Relaxed structures: MgCd3ZnTe5

In MgCd3ZnTe5, one Te atom in 15 (next to 1 Cd and 3 Mg) was replaced by Cl or Bi. All runs used one cell of 30 atoms, in which the atoms and the lattice relaxed.

MgCd3ZnTe5 (Cm), relaxed in PBEsol (VASP):
{"group": "Cm", "cell": {"a": 7.83, "b": 4.521, "c": 18.688, "beta": 98.05}, "sites": [["Cd", "2a", 0.1024, 0.5, 0.8067], ["Cd", "2a", 0.2996, 0.5, 0.3997], ["Cd", "2a", 0.3982, 0, 0.1945], ["Mg", "2a", 0.2007, 0, 0.6018], ["Te", "2a", 0.047, 0, 0.1409], ["Te", "2a", 0.1529, 0.5, 0.9584], ["Te", "2a", 0.2508, 0, 0.7522], ["Te", "2a", 0.3505, 0.5, 0.5513], ["Te", "2a", 0.4482, 0, 0.3458], ["Zn", "2a", 0.4997, 0.5, 0.9987]]}

Cl substituting for Te (next to 1 Cd and 3 Mg) in MgCd3ZnTe5 (Cm), 1 in 15, relaxed in PBEsol (VASP):
30
Lattice="0.0034 -7.8456 -0.0002 -6.7996 3.9258 0.0003 2.2672 -1.309 -18.4479" pbc="T T T"
Zn 0.007 -5.236 -18.386
Zn -2.259 -1.308 -18.386
Zn -4.524 2.612 -18.374
Te -4.527 -2.613 -17.689
Te 0.003 -2.619 -17.689
Te -2.257 1.303 -17.678
Cd -4.531 -2.608 -14.895
Cd -0.003 -2.617 -14.895
Cd -2.258 1.304 -14.886
Te -2.276 -3.926 -13.867
Te -4.534 0.014 -13.867
Te 0.015 -0.008 -13.862
Mg -2.351 -3.975 -11.118
Mg 0.093 -0.054 -11.11
Mg -4.529 0.104 -11.118
Cl -4.529 2.615 -10.478
Te 0.005 -5.228 -10.225
Te -2.266 -1.31 -10.225
Cd -0.006 -5.226 -7.406
Cd -2.273 -1.302 -7.406
Cd -4.545 2.624 -7.046
Te -0.058 -2.639 -6.389
Te -4.54 -2.55 -6.389
Te -2.23 1.287 -6.397
Cd -4.529 -2.591 -3.555
Cd -0.017 -2.627 -3.556
Cd -2.239 1.293 -3.56
Te -2.28 -3.933 -2.593
Te -4.53 0.022 -2.593
Te 0.02 -0.012 -2.584

Bi substituting for Te (next to 1 Cd and 3 Mg) in MgCd3ZnTe5 (Cm), 1 in 15, spin-polarized, relaxed in PBEsol (VASP):
30
Lattice="-0.0029 -7.8257 -0.0066 -6.7729 3.9103 0.0132 2.2846 -1.319 -18.6133" pbc="T T T"
Zn 0.026 -5.234 -18.588
Zn -2.23 -1.321 -18.582
Zn -4.486 2.59 -18.582
Te -4.487 -2.631 -17.837
Te 0.032 -2.624 -17.843
Te -2.23 1.287 -17.832
Cd -4.488 -2.642 -15.03
Cd 0.041 -2.618 -15.036
Cd -2.238 1.292 -15.022
Te -2.213 -3.922 -14.027
Te -4.486 -0.037 -14.02
Te 0.021 -0.012 -14.018
Mg -2.196 -3.882 -11.235
Mg -4.512 -0.073 -11.229
Mg -0.034 0.019 -11.225
Bi -4.486 2.59 -10.31
Te 0.006 -5.229 -10.203
Te -2.244 -1.306 -10.196
Cd -4.519 2.609 -7.525
Cd 0.002 -5.22 -7.387
Cd -2.254 -1.307 -7.38
Te -4.511 -2.632 -6.394
Te 0.021 -2.603 -6.401
Te -2.273 1.312 -6.4
Cd -4.518 -2.602 -3.604
Cd -0.009 -2.613 -3.61
Cd -2.256 1.302 -3.608
Te -2.264 -3.917 -2.605
Te -4.515 0.004 -2.598
Te 0.004 -0.002 -2.611

Bi substituting for Te (next to 1 Cd and 3 Mg) in MgCd3ZnTe5 (Cm), 1 in 15, spin-polarized, relaxed in r2SCAN (VASP):
30
Lattice="-0.0492 -7.9409 0.0394 -6.8032 3.9278 -0.0788 2.105 -1.2153 -18.6834" pbc="T T T"
Zn -0.193 -5.185 -18.665
Zn -2.458 -1.253 -18.704
Zn -4.692 2.709 -18.741
Te -4.73 -2.581 -17.952
Te -2.432 1.404 -17.956
Te -0.179 -2.554 -17.912
Cd -4.711 -2.557 -15.116
Cd -0.191 -2.582 -15.077
Cd -2.481 1.432 -15.123
Te -0.179 0.103 -14.178
Te -4.722 0.067 -14.059
Te -2.468 -3.885 -14.019
Mg -0.215 0.124 -11.427
Mg -2.428 -3.749 -11.203
Mg -4.82 -0.035 -11.242
Bi -4.695 2.711 -10.435
Te -0.262 -5.272 -10.262
Te -2.418 -1.15 -10.301
Cd -4.403 2.542 -7.606
Cd -2.262 -1.345 -7.459
Cd -0.015 -5.309 -7.419
Te -4.537 -2.728 -6.521
Te 0.045 -2.648 -6.482
Te -2.208 1.275 -6.413
Cd -4.568 -2.676 -3.691
Cd -0.016 -2.646 -3.652
Cd -2.266 1.308 -3.594
Te -4.557 -0.04 -2.671
Te -2.293 -3.974 -2.631
Te 0.022 -0.013 -2.625
